Tetragonal V4CoB2Ge from first principles

The starting structure is that of Fe4CoB2Si (I4/mcm), with Fe replaced by V, and Si replaced by Ge.

Method
VASP relaxed the atoms and the lattice in PBE, with PBE PAW potentials (B, V_pv, Co, Ge_d), a 520 eV cutoff, Gaussian smearing of 0.1 eV and 6×6×6 k-points along the computed cell's own vectors. The spins are collinear and spin–orbit coupling is left out, so no moment has an orbital part. An atom's moment is the part within a sphere round it, so the atoms' moments needn't add up to the cell's. In a test, such moments on V to Ni lay typically 0.2 to 0.4 μB from measured ordered moments. In a test, a search of spin orders like the one below ended with antiparallel spins for three in four known antiferromagnets, and with parallel ones for seven in eight ferromagnets.

Computing times, on virtual CPUs of a shared Intel Xeon server
Method | k-points | Work | Runs | Total CPU time
PBE (VASP) | 6×6×6 | 1 cell of 16 atoms, relaxed | 3 | 68 min
A total includes any relaxation, mostly from another method's geometry, and further runs for band edges, spin states, other properties or references, whose cells and meshes can differ.

The PBE formation energy is against the pure elements, each relaxed by the same method, and has no fitted corrections. In a test on known compounds, such values lay typically 0.05 eV per atom from measured enthalpies, and over 0.18 in one case of ten. It doesn't show whether the crystal is stable against other compounds.

Results
Net spin moment of the 16-atom cell: PBE gives 1.62 μB
Formation energy: PBE gives −0.498 eV/atom
Volume: PBE gives 11.12 Å³ per atom

In PBE the state given has parallel spins, and no gap or one of under 0.1 eV. Its spins started with sizes of 2.5 μB on V and 2.5 μB on Co. The crystal was first relaxed from a start with parallel spins, and one other pattern of signs was then tried at that geometry. The first state is the one given. The other had antiparallel spins that cancel, and lay 7 meV per atom of Co above it. So small a difference leaves the true order open. The relaxation kept the symmetry of the atoms and their starting spins. Any distortions of under 0.02 Å were then averaged out.

Structure
The crystal is tetragonal (I4/mcm). Its 16-atom cell in JSON:
{"lattice_angstrom": [[-2.855, 2.855, 5.4557], [2.855, -2.855, 5.4557], [2.855, 2.855, -5.4557]], "species": ["B", "B", "B", "B", "V", "V", "V", "V", "V", "V", "V", "V", "Co", "Co", "Ge", "Ge"], "fractional": [[0.8829, 0.3829, 0.2658], [0.1171, 0.6171, 0.7342], [0.3829, 0.1171, 0.5], [0.6171, 0.8829, 0.5], [0.5303, 0.0303, 0.8328], [0.1975, 0.6975, 0.1672], [0.0303, 0.1975, 0.5], [0.6975, 0.5303, 0.5], [0.4697, 0.9697, 0.1672], [0.8025, 0.3025, 0.8328], [0.9697, 0.8025, 0.5], [0.3025, 0.4697, 0.5], [0.5, 0.5, 0.0], [0.0, 0.0, 0.0], [0.25, 0.25, 0.0], [0.75, 0.75, 0.0]]}

Spin moments in μB, in the same order of atoms:
PBE: 0.00 0.00 0.00 0.00 0.05 0.05 0.05 0.05 0.05 0.05 0.05 0.05 0.59 0.59 0.00 0.00